HfNb2Pt (P42/mmc)

HfNb2Pt was built from TiNb2Pt (P42/mmc) by replacing Ti by Hf.

r2SCAN: meta-GGA DFT (our DFT code), gave the structure
HSE06: hybrid DFT (our DFT code), at the r2SCAN geometry
PBEsol: plane-wave DFT (our DFT code), relaxed for itself

Computing times, on virtual CPUs of a shared AMD EPYC server
Method | k-points | One run
r2SCAN (our DFT code) | 8×8×8 | 79 s on 1 CPU
PBEsol (our DFT code) | 8×8×8 | 59 s on 1 CPU
MS1 (VASP) | 8×8×8 | not given
rSCAN (VASP) | 8×8×8 | not given
HSE06 (our DFT code) | 7×7×7 | 90 s on 8 CPUs
PBEsol+DMFT (w2dynamics) | 8×8×6 | not given
One run is the wall time to compute the 8-atom cell from scratch, at fixed geometry with those k-points, plus any analysis of its bands, orbitals and charges, which differs between methods. DMFT's k-points and times are for primitive cells, which can have fewer atoms, and one run covers its bands and all the iterations of its loop.

The resistivity is only the part that phonons cause in a perfect, ordered crystal, by the Boltzmann equation with harmonic phonons and no thermal expansion. In tests, half of 74 compounds measured 1.1 to 2 times r2SCAN's value, or 1.2 to 2.1 times PBEsol's, in part from their defects. A quarter measured more, carbides often several times as much, and a few about a third less than was computed. Spin-orbit coupling is left out, and can matter with Hf or Pt: in tests with Ta, W, Re, Ir and Pt, leaving it out put the resistivity 4 to 36% low. The mean over directions is the inverse of the mean conductivity, and is near a polycrystal's value. HSE06 tends to make a metal's bands too wide and its moments too large, so a GGA is often nearer to measurement. The density of states is a broadened average over interpolated bands, and can be 20% or more from the value at the Fermi level itself.

The crystal is tetragonal (P42/mmc). Its primitive cell in POSCAR format:
HfNb2Pt
1.0
5.2032 0 0
0 5.2032 0
0 0 5.3039
Hf Nb Pt
2 4 2
Direct
0 0 0.25
0 0 0.75
0.2512 0.5 0.5
0.7488 0.5 0.5
0.5 0.2512 0
0.5 0.7488 0
0 0.5 0
0.5 0 0.5

Property | r2SCAN | HSE06 | PBEsol
Formation energy (eV/atom) | −0.523 | n/a | −0.489
Volume per atom (Å³) | 17.95 | n/a | 17.55
Resistivity from phonons at 300 K (mean over directions), in μΩ cm | 43.4 | n/a | 44.2
Bulk modulus (GPa) | n/a | n/a | 202
Density of states at E_F (states/eV per atom) | 0.65 | 0.48 | 0.72

It has no band gap in r2SCAN. It has none in HSE06 either. Dynamical mean-field theory (PBEsol+DMFT in w2dynamics; U = 3 eV and J = 0.48 eV on Nb d) describes the paramagnet at 600 K. Such results depend on U and J. The paramagnet is a Fermi liquid. It has a mass enhancement of 1.1 and no large unscreened d moment.

At 0 K, r2SCAN finds no imaginary vibration in a supercell of 64 atoms.